Relaxed structures: Ba2In2O5

The amount of Cd in Ba2In2O5 was varied, by putting it in place of one In atom (6-fold site) in cells of 36 and 18 atoms. In each cell the atoms and the lattice relaxed.

Ba2In2O5 (Pmm2), relaxed in r2SCAN+D3(BJ):
{"group": "Pmm2", "cell": {"a": 4.111, "b": 8.602, "c": 4.234}, "sites": [["Ba", "2g", 0, 0.2177, 0.0025], ["In", "1c", 0.5, 0, 0.512], ["In", "1d", 0.5, 0.5, 0.43], ["O", "1a", 0, 0, 0.4965], ["O", "1b", 0, 0.5, 0.2394], ["O", "1c", 0.5, 0, 0.0121], ["O", "2h", 0.5, 0.2721, 0.5554]]}

Ba2In2O5 (Pmm2), relaxed in r2SCANh:
{"group": "Pmm2", "cell": {"a": 4.106, "b": 8.606, "c": 4.244}, "sites": [["Ba", "2g", 0, 0.2174, 0.0027], ["In", "1c", 0.5, 0, 0.5125], ["In", "1d", 0.5, 0.5, 0.429], ["O", "1a", 0, 0, 0.4979], ["O", "1b", 0, 0.5, 0.2389], ["O", "1c", 0.5, 0, 0.0127], ["O", "2h", 0.5, 0.2727, 0.5546]]}

Ba2In2O5 (Pmm2), relaxed in HSE06:
{"group": "Pmm2", "cell": {"a": 4.102, "b": 8.597, "c": 4.266}, "sites": [["Ba", "2g", 0, 0.217, 0.001], ["In", "1c", 0.5, 0, 0.5127], ["In", "1d", 0.5, 0.5, 0.4276], ["O", "1a", 0, 0, 0.4971], ["O", "1b", 0, 0.5, 0.2321], ["O", "1c", 0.5, 0, 0.013], ["O", "2h", 0.5, 0.2739, 0.5606]]}

Cd substituting for In (6-fold site) in Ba2In2O5 (Pmm2), 12.5% Cd, spin-polarized, relaxed in r2SCAN:
{"group": "Amm2", "cell": {"a": 8.705, "b": 16.447, "c": 8.463}, "sites": [["Ba", "8f", 0.2188, 0.1244, 0.1208], ["Ba", "8f", 0.219, 0.1238, 0.6264], ["Cd", "2a", 0, 0, 0.8696], ["In", "2a", 0, 0, 0.3689], ["In", "2b", 0.5, 0, 0.4105], ["In", "2b", 0.5, 0, 0.9077], ["In", "4d", 0, 0.2489, 0.369], ["In", "4e", 0.5, 0.2489, 0.4105], ["O", "2a", 0, 0, 0.1234], ["O", "2a", 0, 0, 0.6142], ["O", "4c", 0.2735, 0, 0.3478], ["O", "4c", 0.2794, 0, 0.8423], ["O", "4d", 0, 0.1249, 0.3754], ["O", "4d", 0, 0.1274, 0.8765], ["O", "4d", 0, 0.2499, 0.6189], ["O", "4e", 0.5, 0.1247, 0.5079], ["O", "4e", 0.5, 0.127, 0.0078], ["O", "8f", 0.2725, 0.2491, 0.3482]]}

Cd substituting for In (6-fold site) in Ba2In2O5 (Pmm2), 12.5% Cd, spin-polarized, relaxed in PBEsol:
{"group": "Amm2", "cell": {"a": 8.626, "b": 16.382, "c": 8.435}, "sites": [["Ba", "8f", 0.2183, 0.1244, 0.1222], ["Ba", "8f", 0.2185, 0.1238, 0.6274], ["Cd", "2a", 0, 0, 0.8702], ["In", "2a", 0, 0, 0.3696], ["In", "2b", 0.5, 0, 0.411], ["In", "2b", 0.5, 0, 0.9075], ["In", "4d", 0, 0.2491, 0.3696], ["In", "4e", 0.5, 0.2491, 0.4108], ["O", "2a", 0, 0, 0.1232], ["O", "2a", 0, 0, 0.6157], ["O", "4c", 0.2728, 0, 0.3438], ["O", "4c", 0.2786, 0, 0.8373], ["O", "4d", 0, 0.125, 0.3777], ["O", "4d", 0, 0.1269, 0.8789], ["O", "4d", 0, 0.25, 0.6194], ["O", "4e", 0.5, 0.1248, 0.5105], ["O", "4e", 0.5, 0.1268, 0.0105], ["O", "8f", 0.2719, 0.2492, 0.3439]]}

Cd substituting for In (6-fold site) in Ba2In2O5 (Pmm2), 12.5% Cd, spin-polarized, relaxed in r2SCAN+D3(BJ):
{"group": "Amm2", "cell": {"a": 8.681, "b": 16.404, "c": 8.426}, "sites": [["Ba", "8f", 0.2188, 0.1243, 0.1209], ["Ba", "8f", 0.2191, 0.1239, 0.6265], ["Cd", "2a", 0, 0, 0.8695], ["In", "2a", 0, 0, 0.369], ["In", "2b", 0.5, 0, 0.4102], ["In", "2b", 0.5, 0, 0.9078], ["In", "4d", 0, 0.2489, 0.3691], ["In", "4e", 0.5, 0.249, 0.4102], ["O", "2a", 0, 0, 0.1233], ["O", "2a", 0, 0, 0.6145], ["O", "4c", 0.2732, 0, 0.3476], ["O", "4c", 0.2791, 0, 0.8422], ["O", "4d", 0, 0.1249, 0.3756], ["O", "4d", 0, 0.1274, 0.877], ["O", "4d", 0, 0.2498, 0.619], ["O", "4e", 0.5, 0.1247, 0.5077], ["O", "4e", 0.5, 0.127, 0.0079], ["O", "8f", 0.2723, 0.2491, 0.3479]]}

Cd substituting for In (6-fold site) in Ba2In2O5 (Pmm2), 12.5% Cd, spin-polarized, relaxed in r2SCANh:
{"group": "Amm2", "cell": {"a": 8.689, "b": 16.384, "c": 8.446}, "sites": [["Ba", "8f", 0.2186, 0.1245, 0.1207], ["Ba", "8f", 0.219, 0.1239, 0.6266], ["Cd", "2a", 0, 0, 0.8692], ["In", "2a", 0, 0, 0.3687], ["In", "2b", 0.5, 0, 0.4109], ["In", "2b", 0.5, 0, 0.9084], ["In", "4d", 0, 0.2489, 0.3688], ["In", "4e", 0.5, 0.2489, 0.4108], ["O", "2a", 0, 0, 0.1233], ["O", "2a", 0, 0, 0.6139], ["O", "4c", 0.2739, 0, 0.3479], ["O", "4c", 0.2801, 0, 0.842], ["O", "4d", 0, 0.1248, 0.3749], ["O", "4d", 0, 0.1272, 0.8766], ["O", "4d", 0, 0.2497, 0.6187], ["O", "4e", 0.5, 0.1247, 0.5079], ["O", "4e", 0.5, 0.127, 0.0083], ["O", "8f", 0.2731, 0.2492, 0.3483]]}

Cd substituting for In (6-fold site) in Ba2In2O5 (Pmm2), 12.5% Cd, spin-polarized, relaxed in HSE06:
{"group": "Amm2", "cell": {"a": 8.684, "b": 16.374, "c": 8.49}, "sites": [["Ba", "8f", 0.2186, 0.1246, 0.122], ["Ba", "8f", 0.219, 0.1238, 0.6277], ["Cd", "2a", 0, 0, 0.8694], ["In", "2a", 0, 0, 0.3687], ["In", "2b", 0.5, 0, 0.4117], ["In", "2b", 0.5, 0, 0.909], ["In", "4d", 0, 0.249, 0.369], ["In", "4e", 0.5, 0.2491, 0.4119], ["O", "2a", 0, 0, 0.1233], ["O", "2a", 0, 0, 0.6138], ["O", "4c", 0.2752, 0, 0.3446], ["O", "4c", 0.2819, 0, 0.8375], ["O", "4d", 0, 0.1248, 0.375], ["O", "4d", 0, 0.1271, 0.8773], ["O", "4d", 0, 0.2497, 0.6188], ["O", "4e", 0.5, 0.1248, 0.5105], ["O", "4e", 0.5, 0.1269, 0.0116], ["O", "8f", 0.2744, 0.2494, 0.3454]]}

Cd substituting for In (6-fold site) in Ba2In2O5 (Pmm2), 25% Cd, spin-polarized, relaxed in r2SCAN:
18
Lattice="4.0976 0 -4.2143 -4.0976 0 -4.2143 0 8.7918 0" pbc="T T T"
O -0.019 0 -6.307
In 2.049 4.396 -6.065
In -2.049 4.396 -5.998
O -0.014 4.396 -5.183
O -2.049 0 -4.295
O 2.049 0 -4.235
Ba -0.006 1.936 -4.225
Ba -0.006 6.856 -4.225
O -2.049 2.466 -2.406
O -2.049 6.326 -2.406
O 2.049 2.405 -2.312
O 2.049 6.387 -2.312
Cd -2.049 0 -2.153
In 2.049 0 -2.159
O 0.019 0 -2.093
O 0.014 4.396 -0.969
Ba 0.006 1.936 -0.011
Ba 0.006 6.856 -0.011

Cd substituting for In (6-fold site) in Ba2In2O5 (Pmm2), 25% Cd, spin-polarized, relaxed in PBEsol:
18
Lattice="4.0791 0 -4.1976 -4.0791 0 -4.1976 0 8.71 0" pbc="T T T"
O -0.013 0 -6.261
In -2.04 4.355 -5.968
In 2.04 4.355 -6.048
O -0.01 4.355 -5.143
O -2.04 0 -4.267
O 2.04 0 -4.22
Ba -4.072 1.913 -4.2
Ba -0.007 1.913 -4.2
Ba -4.072 6.797 -4.2
Ba -0.007 6.797 -4.2
O -2.04 2.435 -2.44
O -2.04 6.275 -2.44
O 2.04 2.373 -2.325
O 2.04 6.337 -2.325
Cd -2.04 0 -2.139
O 0.013 0 -2.063
In 2.04 0 -2.146
O 0.01 4.355 -0.945

Cd substituting for In (6-fold site) in Ba2In2O5 (Pmm2), 25% Cd, spin-polarized, relaxed in r2SCAN+D3(BJ):
18
Lattice="4.0863 0 -4.1941 -4.0863 0 -4.1941 0 8.7681 0" pbc="T T T"
O -0.018 0 -6.277
In -2.043 4.384 -5.971
In 2.043 4.384 -6.036
O -0.015 4.384 -5.156
O -2.043 0 -4.273
O 2.043 0 -4.218
Ba -0.005 1.931 -4.207
Ba -0.005 6.837 -4.207
O -2.043 2.455 -2.389
O -2.043 6.314 -2.389
O 2.043 2.395 -2.301
O 2.043 6.373 -2.301
Cd -2.043 0 -2.144
O 0.018 0 -2.083
In 2.043 0 -2.149
O 0.015 4.384 -0.962
Ba 0.005 1.931 -0.013
Ba 0.005 6.837 -0.013

Cd substituting for In (6-fold site) in Ba2In2O5 (Pmm2), 25% Cd, spin-polarized, relaxed in r2SCANh:
18
Lattice="4.0823 0 -4.2011 -4.0823 0 -4.2011 0 8.7795 0" pbc="T T T"
O -0.017 0 -6.289
In -2.041 4.39 -5.977
In 2.041 4.39 -6.041
O -0.013 4.39 -5.165
O -2.041 0 -4.28
O 2.041 0 -4.227
Ba -0.006 1.935 -4.213
Ba -0.006 6.845 -4.213
O -2.041 2.467 -2.398
O -2.041 6.312 -2.398
O 2.041 2.405 -2.301
O 2.041 6.374 -2.301
In 2.041 0 -2.155
Cd -2.041 0 -2.149
O 0.017 0 -2.088
O 0.013 4.39 -0.964
Ba 0.006 1.935 -0.012
Ba 0.006 6.845 -0.012

Cd substituting for In (6-fold site) in Ba2In2O5 (Pmm2), 25% Cd, spin-polarized, relaxed in HSE06:
18
Lattice="4.081 0 -4.2234 -4.081 0 -4.2234 0 8.7772 0" pbc="T T T"
O -0.017 0 -6.311
In 2.04 4.389 -6.072
In -2.04 4.389 -5.999
O -0.006 4.389 -5.173
O -2.04 0 -4.299
O 2.04 0 -4.246
Ba -4.073 1.937 -4.222
Ba -0.008 1.937 -4.222
Ba -4.073 6.84 -4.222
Ba -0.008 6.84 -4.222
O -2.04 2.483 -2.46
O -2.04 6.294 -2.46
O 2.04 2.417 -2.333
O 2.04 6.36 -2.333
Cd -2.04 0 -2.156
In 2.04 0 -2.166
O 0.017 0 -2.088
O 0.006 4.389 -0.95
